Cubic Nb6GaBi from first principles

Nb6GaBi was modelled from Nb3In (Pm-3n) by replacing 50% of the In by Bi in an ordered pattern, then replacing In by Ga.

The geometry is from PBEsol (420 eV cutoff) under symmetry constraints. Values from the hybrid HSE06, the machine-learned potential MACE-MPA-0 and r2SCAN follow a separate relaxation.

Computing times, on virtual CPUs of a shared AMD EPYC server
Method | k-points | One run
PBEsol | 7×7×7 | 15 s on 1 CPU
r2SCAN | 7×7×7 | 19 s on 1 CPU
HSE06 | 6×6×6 | 36 s on 4 CPUs
MACE-MPA-0 | n/a | under 1 s on 1 CPU
One run is the wall time to compute the 8-atom cell from scratch, at fixed geometry with those k-points, plus any analysis of its bands, orbitals and charges, which differs between methods.

PBEsol: This metal's shear constants change too much with the k-mesh or smearing to give. HSE06 tends to make a metal's bands too wide and its moments too large, so a GGA is often nearer to measurement. The density of states is a broadened average over interpolated bands, and can be 20% or more from the value at the Fermi level itself.

data_Nb6GaBi
_symmetry_space_group_name_H-M 'Pm-3'
_symmetry_Int_Tables_number 200
_cell_length_a 5.224
_cell_length_b 5.224
_cell_length_c 5.224
_cell_angle_alpha 90
_cell_angle_beta 90
_cell_angle_gamma 90
loop_
_atom_site_label
_atom_site_fract_x
_atom_site_fract_y
_atom_site_fract_z
Nb1 0 0.5 0.2584
Bi1 0 0 0
Ga1 0.5 0.5 0.5

Formation energy (eV/atom): PBEsol gives −0.092, HSE06 gives −0.157, MACE-MPA-0 gives −0.104, r2SCAN gives −0.111
Volume per atom (Å³): PBEsol gives 17.82, HSE06 gives 18.06, MACE-MPA-0 gives 18.54, r2SCAN gives 18.27
Bulk modulus (GPa): MACE-MPA-0 gives 151
Density of states at E_F (states/eV per atom): PBEsol gives 1.38, HSE06 gives 1.12, r2SCAN gives 1.33

It has no band gap in PBEsol, and the states at the Fermi level are mainly Nb d. It has none in HSE06 either.

At 0 K, MACE-MPA-0 finds no imaginary vibration in a supercell of 64 atoms.